Crystal record: HfNbTi2Si4 (Pmm2)

The starting structure is that of TiSi (Pmm2), with 1/4 of the Ti replaced by Nb and 1/4 of the Ti replaced by Hf in one ordered arrangement.

VASP relaxed the cell in PBE, with PBE PAW potentials (Si, Ti_sv, Nb_sv, Hf_pv), a 450 eV cutoff, Gaussian smearing of 0.1 eV. A copy was also relaxed with the machine-learned potential PET-MAD-S 1.6.

Computing times, on virtual CPUs of a shared server
Method | k-points | One run
PBE (VASP) | 9×5×8 | 6 min on 1 CPU
TPSS (VASP) | 9×5×8 | 6.3 min on 4 CPUs
PET-MAD-S 1.6 | n/a | under 1 s on 1 CPU
One run is the wall time to compute the 8-atom cell from scratch, at fixed geometry with those k-points, plus any analysis of its bands, orbitals and charges, which differs between methods.

A machine-learned potential finds that this structure, once disturbed, distorts and gains at least 264 meV per atom. The density of states is a broadened average over interpolated bands, and can be 20% or more from the value at the Fermi level itself.

The crystal is orthorhombic (Pmm2). Its primitive cell in POSCAR format:
HfNbTi2Si4
1.0
3.6634 0 0
0 7.5933 0
0 0 4.529
Si Ti Nb Hf
4 2 1 1
Direct
0 0.7462 0.5483
0 0.2538 0.5483
0.5 0.2553 0.0693
0.5 0.7447 0.0693
0.5 0.5 0.5505
0.5 0 0.5373
0 0.5 0.0466
0 0 0.0363

Property | PBE | PET-MAD-S 1.6
Formation energy (eV/atom) | −0.455 | −0.460
Volume per atom (Å³) | 15.75 | 15.74
Density of states at E_F (states/eV per atom) | 0.59 | n/a

It has no band gap in PBE.

At 0 K, PET-MAD-S 1.6 finds it unstable, with imaginary vibration at the zone centre (down to 52i cm⁻¹).